HfNbSeSTe2 (P1)

This crystal was modelled from HfTiSe2Te2 (Cm; itself made from HfSe2 by substitution) by replacing Ti by Nb, then replacing 50% of the Se by S in an ordered pattern.

Structure relaxed by r2SCAN+D3(BJ) in our DFT code. Also run on that structure: the hybrid HSE06+D3(BJ) (our DFT code). Relaxed separately: rVV10 (our DFT code).

Computing times, on virtual CPUs of a shared AMD EPYC server
Method | k-points | One run
r2SCAN+D3(BJ) (our DFT code) | 5×5×5 | 3 min on 2 CPUs
r2SCAN+D3(BJ) (GPAW) | 5×5×5 | not given
rVV10 (our DFT code) | 5×5×5 | 1.8 min on 2 CPUs
r2SCAN+rVV10 (VASP) | 5×5×5 | not given
HSE06+D3(BJ) (our DFT code) | 5×5×5 | 2.6 min on 8 CPUs
PBEsol+DMFT (w2dynamics) | 6×6×6 | not given
One run is the wall time to compute the 12-atom cell from scratch, at fixed geometry with those k-points, plus any analysis of its bands, orbitals and charges, which differs between methods. DMFT's k-points and times are for primitive cells, which can have fewer atoms, and one run covers its bands and all the iterations of its loop.

The formation energy's elemental references include the S8 molecule. HSE06+D3(BJ) tends to make a metal's bands too wide and its moments too large, so a GGA is often nearer to measurement. The density of states is a broadened average over interpolated bands, and can be 20% or more from the value at the Fermi level itself. The k-mesh alone can make changes of about 3% in the density of states, so its trend here is hardly resolved. A review of the runs doubts the density of states, as the average over energy may be far from the value at the Fermi level itself, and can even change the other way.

The crystal is triclinic (P1). Its primitive cell in extended XYZ format, in Å:
12
Lattice="0.0057 -7.3386 0.0014 4.3743 1.8303 5.6405 -3.0329 -3.6681 5.6228" pbc="T T T"
Nb -1.543 -5.467 2.887
Nb 2.825 -0.037 8.485
Se -0.602 -7.346 4.458
Se 0.442 -7.339 9.581
S -0.757 -3.657 4.382
S 0.597 -3.679 9.657
Te 1.081 -5.509 1.866
Te 1.089 -1.826 1.878
Te 1.759 -5.5 6.678
Te 1.739 -1.852 6.648
Hf 1.398 -1.859 11.15
Hf -2.983 -7.318 5.539

Property | Method and value
Formation energy (eV/atom) | r2SCAN+D3(BJ) gives −1.035, rVV10 gives −0.857
Volume per atom (Å³) | r2SCAN+D3(BJ) gives 25.52, rVV10 gives 26.25
Density of states within 0.4 eV of E_F (states/eV per atom) | r2SCAN+D3(BJ) gives 0.47, HSE06+D3(BJ) gives 0.39, rVV10 gives 0.52

It has no band gap in r2SCAN+D3(BJ). It has none in HSE06+D3(BJ) either. Dynamical mean-field theory (PBEsol+DMFT in w2dynamics; U = 3 eV and J = 0.48 eV on Nb d; a static U of 3 eV on S p and 3 eV on Se p and 2 eV on Te p) describes the paramagnet at 600 K. Such results depend on U and J, and some true Mott insulators stay metals. The paramagnet is a Fermi liquid. It has a mass enhancement of 1.1 and no large unscreened d moment.